Relaxed structures: BiS2

A uniaxial stress strained BiS2 along [100]. Positive strain is tensile. The atoms and the rest of the lattice relaxed, so that the only stress is the imposed one.

BiS2 (C2/m), -1.6% uniaxial strain along [100], relaxed in PBEsol (VASP):
{"group": "C2/m", "cell": {"a": 15.503, "b": 4.021, "c": 11.175, "beta": 127.34}, "sites": [["Bi", "4i", 0.1013, 0.5, 0.8759], ["Bi", "4i", 0.2054, 0.5, 0.6115], ["S", "4i", 0.0367, 0, 0.4474], ["S", "4i", 0.0778, 0, 0.033], ["S", "4i", 0.1543, 0.5, 0.3383], ["S", "4i", 0.2146, 0, 0.8476]]}

BiS2 (C2/m), -0.8% uniaxial strain along [100], relaxed in PBEsol (VASP):
{"group": "C2/m", "cell": {"a": 15.63, "b": 4.007, "c": 11.192, "beta": 127.68}, "sites": [["Bi", "4i", 0.1012, 0.5, 0.8752], ["Bi", "4i", 0.2063, 0.5, 0.6121], ["S", "4i", 0.0365, 0, 0.4477], ["S", "4i", 0.0773, 0, 0.0325], ["S", "4i", 0.1538, 0.5, 0.3378], ["S", "4i", 0.2146, 0, 0.8475]]}

BiS2 (C2/m), +0.8% uniaxial strain along [100], relaxed in PBEsol (VASP):
{"group": "C2/m", "cell": {"a": 15.882, "b": 3.98, "c": 11.228, "beta": 128.28}, "sites": [["Bi", "4i", 0.1012, 0.5, 0.8741], ["Bi", "4i", 0.2077, 0.5, 0.613], ["S", "4i", 0.036, 0, 0.4481], ["S", "4i", 0.0762, 0, 0.0317], ["S", "4i", 0.1531, 0.5, 0.3369], ["S", "4i", 0.2144, 0, 0.8474]]}

BiS2 (C2/m), +1.6% uniaxial strain along [100], relaxed in PBEsol (VASP):
{"group": "C2/m", "cell": {"a": 16.008, "b": 3.968, "c": 11.247, "beta": 128.57}, "sites": [["Bi", "4i", 0.1013, 0.5, 0.8737], ["Bi", "4i", 0.2084, 0.5, 0.6134], ["S", "4i", 0.0358, 0, 0.4483], ["S", "4i", 0.0756, 0, 0.0313], ["S", "4i", 0.1528, 0.5, 0.3365], ["S", "4i", 0.2144, 0, 0.8472]]}

BiS2 (C2/m), +1.6% uniaxial strain along [100], other dimensions held, relaxed in PBEsol (VASP):
{"group": "C2/m", "cell": {"a": 16.008, "b": 3.993, "c": 11.278, "beta": 128.43}, "sites": [["Bi", "4i", 0.1024, 0.5, 0.8764], ["Bi", "4i", 0.2074, 0.5, 0.6115], ["S", "4i", 0.0359, 0, 0.4486], ["S", "4i", 0.0758, 0, 0.0319], ["S", "4i", 0.1537, 0.5, 0.3372], ["S", "4i", 0.2137, 0, 0.8472]]}
